Relaxed structures: Li3SbS4

Hydrostatic pressure was applied to Li3SbS4. The atoms and the lattice relaxed at each pressure.

Li3SbS4 (I4/mmm), at 1.5 GPa, relaxed in r2SCAN (VASP):
{"group": "I4/mmm", "cell": {"a": 5.179, "c": 10.205}, "sites": [["Li", "2a", 0, 0, 0], ["Li", "4d", 0, 0.5, 0.25], ["S", "4c", 0, 0.5, 0], ["S", "4e", 0, 0, 0.2649], ["Sb", "2b", 0, 0, 0.5]]}

Li3SbS4 (I4/mmm), at 1.5 GPa, relaxed in PBEsol (Quantum ESPRESSO):
{"group": "I4/mmm", "cell": {"a": 5.144, "c": 10.117}, "sites": [["Li", "2a", 0, 0, 0], ["Li", "4d", 0, 0.5, 0.25], ["S", "4c", 0, 0.5, 0], ["S", "4e", 0, 0, 0.2594], ["Sb", "2b", 0, 0, 0.5]]}

Li3SbS4 (I4/mmm), at 3 GPa, relaxed in r2SCAN (VASP):
{"group": "I4/mmm", "cell": {"a": 5.142, "c": 10.087}, "sites": [["Li", "2a", 0, 0, 0], ["Li", "4d", 0, 0.5, 0.25], ["S", "4c", 0, 0.5, 0], ["S", "4e", 0, 0, 0.2624], ["Sb", "2b", 0, 0, 0.5]]}

Li3SbS4 (I4/mmm), at 3 GPa, relaxed in PBEsol (Quantum ESPRESSO):
{"group": "I4/mmm", "cell": {"a": 5.107, "c": 10.01}, "sites": [["Li", "2a", 0, 0, 0], ["Li", "4d", 0, 0.5, 0.25], ["S", "4c", 0, 0.5, 0], ["S", "4e", 0, 0, 0.2573], ["Sb", "2b", 0, 0, 0.5]]}

Li3SbS4 (I4/mmm), at 4.5 GPa, relaxed in r2SCAN (VASP):
{"group": "I4/mmm", "cell": {"a": 5.109, "c": 9.998}, "sites": [["Li", "2a", 0, 0, 0], ["Li", "4d", 0, 0.5, 0.25], ["S", "4c", 0, 0.5, 0], ["S", "4e", 0, 0, 0.2606], ["Sb", "2b", 0, 0, 0.5]]}

Li3SbS4 (I4/mmm), at 4.5 GPa, relaxed in PBEsol (Quantum ESPRESSO):
{"group": "I4/mmm", "cell": {"a": 5.073, "c": 9.92}, "sites": [["Li", "2a", 0, 0, 0], ["Li", "4d", 0, 0.5, 0.25], ["S", "4c", 0, 0.5, 0], ["S", "4e", 0, 0, 0.2555], ["Sb", "2b", 0, 0, 0.5]]}

Li3SbS4 (I4/mmm), at 6 GPa, relaxed in r2SCAN (VASP):
{"group": "I4/mmm", "cell": {"a": 5.078, "c": 9.916}, "sites": [["Li", "2a", 0, 0, 0], ["Li", "4d", 0, 0.5, 0.25], ["S", "4c", 0, 0.5, 0], ["S", "4e", 0, 0, 0.2589], ["Sb", "2b", 0, 0, 0.5]]}

Li3SbS4 (I4/mmm), at 6 GPa, relaxed in PBEsol (Quantum ESPRESSO):
{"group": "I4/mmm", "cell": {"a": 5.041, "c": 9.84}, "sites": [["Li", "2a", 0, 0, 0], ["Li", "4d", 0, 0.5, 0.25], ["S", "4c", 0, 0.5, 0], ["S", "4e", 0, 0, 0.254], ["Sb", "2b", 0, 0, 0.5]]}
